Relaxed structures: SrCoO3

In SrCoO3, every Co atom was replaced by Fe or Ir. Each began in the structure of SrCoO3, and the atoms and the lattice relaxed within its symmetry.

SrCoO3 (Pm-3m), spin-polarized, unstable to distortion according to a learned potential, relaxed in vdW-DF-C09 (SIESTA):
{"group": "Pm-3m", "cell": {"a": 3.783}, "sites": [["Co", "1a", 0, 0, 0], ["O", "3d", 0, 0, 0.5], ["Sr", "1b", 0.5, 0.5, 0.5]]}

SrFeO3 (Pm-3m), spin-polarized, relaxed in vdW-DF-C09 (SIESTA):
{"group": "Pm-3m", "cell": {"a": 3.795}, "sites": [["Fe", "1a", 0, 0, 0], ["O", "3d", 0, 0, 0.5], ["Sr", "1b", 0.5, 0.5, 0.5]]}

SrIrO3 (Pm-3m), unstable to distortion according to a learned potential, relaxed in PBEsol (VASP):
{"group": "Pm-3m", "cell": {"a": 3.953}, "sites": [["Ir", "1a", 0, 0, 0], ["O", "3d", 0, 0, 0.5], ["Sr", "1b", 0.5, 0.5, 0.5]]}

SrIrO3 (Pm-3m), unstable to distortion according to a learned potential, relaxed in vdW-DF-C09 (SIESTA):
{"group": "Pm-3m", "cell": {"a": 3.946}, "sites": [["Ir", "1a", 0, 0, 0], ["O", "3d", 0, 0, 0.5], ["Sr", "1b", 0.5, 0.5, 0.5]]}

SrIrO3 (Pm-3m), held on the lattice of SrCoO3, relaxed in PBEsol (VASP):
{"group": "Pm-3m", "cell": {"a": 3.774}, "sites": [["Ir", "1a", 0, 0, 0], ["O", "3d", 0, 0, 0.5], ["Sr", "1b", 0.5, 0.5, 0.5]]}

SrIrO3 (Pm-3m), held on the lattice of SrCoO3, relaxed in vdW-DF-C09 (SIESTA):
{"group": "Pm-3m", "cell": {"a": 3.783}, "sites": [["Ir", "1a", 0, 0, 0], ["O", "3d", 0, 0, 0.5], ["Sr", "1b", 0.5, 0.5, 0.5]]}
